Computed properties of PbCaZnS3 (Cmcm)

This crystal was built from BaCaZnS3 (Cmcm) by replacing Ba by Pb.

How was it computed?
Structure relaxed by r2SCAN in the program VASP. Also run on that structure: the hybrid HSE06 (VASP). Relaxed separately: PBEsol (Quantum ESPRESSO).

Computing times, on virtual CPUs of a shared Intel Xeon server
Method | k-points | One run
r2SCAN (VASP) | 6×6×2 | not given
r2SCAN (GPAW) | 6×6×2 | 32 min on 8 CPUs
PBEsol (Quantum ESPRESSO) | 6×6×2 | not given
GLLB-SC (GPAW) | 6×6×2 | 4 min on 2 CPUs
HSE12s (VASP) | 4×4×1 | not given
HSE06 (VASP) | 4×4×1 | not given
One run is the wall time to compute the 12-atom cell from scratch, at fixed geometry with those k-points, plus any analysis of its bands, orbitals and charges, which differs between methods.

A machine-learned potential finds that this structure, once disturbed, distorts and gains at least 5 meV per atom. Spin-orbit coupling is left out of the properties listed below, though the crystal holds Pb. The formation energy's elemental references include the S8 molecule.

Where are the atoms?
The crystal is orthorhombic (Cmcm). Its primitive cell in POSCAR format:
PbCaZnS3
1.0
1.9696 -6.6306 0
1.9696 6.6306 0
0 0 10.7737
S Ca Zn Pb
6 2 2 2
Direct
0.0762 0.9238 0.25
0.9238 0.0762 0.75
0.6362 0.3638 0.5828
0.3638 0.6362 0.4172
0.3638 0.6362 0.0828
0.6362 0.3638 0.9172
0 0 0
0 0 0.5
0.4747 0.5253 0.25
0.5253 0.4747 0.75
0.7615 0.2385 0.25
0.2385 0.7615 0.75

What is known of its stability?
At 0 K, the machine-learned potential PET-MAD-S 1.6 finds it unstable, with imaginary vibration at the zone centre (down to 28i cm⁻¹).

What does the calculation predict?
Method | Band gap (eV) | Formation energy (eV/atom) | Volume per atom (Å³)
r2SCAN | 2.46 | −1.275 | 23.45
HSE06 | 2.89 | n/a | n/a
PBEsol | 1.95 | −1.112 | 22.40

In r2SCAN the gap is nearly direct; the valence edge is mainly S p; the conduction edge is mainly Pb p, Zn s and S s.